Zr4P3O (Cmmm)

This crystal was built from Zr4N3O (Cmmm) by replacing N by P.

Method
The geometry is from r2SCAN (VASP, 520 eV cutoff) under symmetry constraints. Values from PBEsol (VASP), the machine-learned potential SevenNet-l3i5 and SOGGA (VASP) follow a separate relaxation.

Computing times, on virtual CPUs of a shared Intel Xeon server
Method | k-points | One run
r2SCAN (VASP) | 8×8×12 | 3.5 min on 4 CPUs
PBEsol (VASP) | 8×8×12 | 2.5 min on 2 CPUs
SOGGA (VASP) | 8×8×12 | 3.7 min on 2 CPUs
SevenNet-l3i5 | n/a | under 1 s on 1 CPU
One run is the wall time to compute the 8-atom cell from scratch, at fixed geometry with those k-points, plus any analysis of its bands, orbitals and charges, which differs between methods.

The formation energy's elemental references include orthorhombic P. SOGGA is a GGA for solids, which keeps the gradient expansion to second order. The density of states is a broadened average over interpolated bands, and can be 20% or more from the value at the Fermi level itself.

Properties
Property | Method and value
Formation energy (eV/atom) | r2SCAN gives −1.647, PBEsol gives −1.585, SevenNet-l3i5 gives −1.562, SOGGA gives −1.580
Volume per atom (Å³) | r2SCAN gives 16.94, PBEsol gives 16.46, SevenNet-l3i5 gives 17.36, SOGGA gives 16.30
Density of states at E_F (states/eV per atom) | r2SCAN gives 0.51, PBEsol gives 0.52, SOGGA gives 0.51

It has no band gap in r2SCAN, and the states at the Fermi level are mainly Zr d.

Stability
At 0 K, SevenNet-l3i5 finds it unstable, with imaginary vibration at the zone centre (down to 157i cm⁻¹).

Structure
The crystal is orthorhombic (Cmmm). Its primitive cell in POSCAR format:
Zr4P3O
1.0
3.6341 -5.1272 0
3.6341 5.1272 0
0 0 3.6367
P O Zr
3 1 4
Direct
0 0 0.5
0 0.5 0
0.5 0 0
0.5 0.5 0.5
0.2619 0.2619 0
0.7381 0.7381 0
0.7358 0.2642 0.5
0.2642 0.7358 0.5